Relaxed structures: Fe2SSe

In Fe2SSe at 4 GPa, every Fe atom was replaced by Mn, Cu or Zn. Each began in the structure of Fe2SSe, and the atoms and the lattice relaxed at 4 GPa within its symmetry.

Fe2SSe (P-6m2), at 4 GPa, relaxed in PBEsol (VASP):
{"group": "P-6m2", "cell": {"a": 3.349, "c": 5.145}, "sites": [["Fe", "2h", "1/3", "2/3", 0.2697], ["S", "1b", 0, 0, 0.5], ["Se", "1e", "2/3", "1/3", 0]]}

Mn2SSe (P-6m2), at 4 GPa, spin-polarized, relaxed in PBEsol (VASP):
{"group": "P-6m2", "cell": {"a": 3.223, "c": 5.865}, "sites": [["Mn", "2h", "1/3", "2/3", 0.2666], ["S", "1b", 0, 0, 0.5], ["Se", "1e", "2/3", "1/3", 0]]}

Cu2SSe (P-6m2), at 4 GPa, relaxed in PBEsol (VASP):
{"group": "P-6m2", "cell": {"a": 3.628, "c": 5.194}, "sites": [["Cu", "2h", "1/3", "2/3", 0.2603], ["S", "1b", 0, 0, 0.5], ["Se", "1e", "2/3", "1/3", 0]]}

Zn2SSe (P-6m2), at 4 GPa, relaxed in PBEsol (VASP):
{"group": "P-6m2", "cell": {"a": 3.607, "c": 5.892}, "sites": [["S", "1b", 0, 0, 0.5], ["Se", "1e", "2/3", "1/3", 0], ["Zn", "2h", "1/3", "2/3", 0.2599]]}
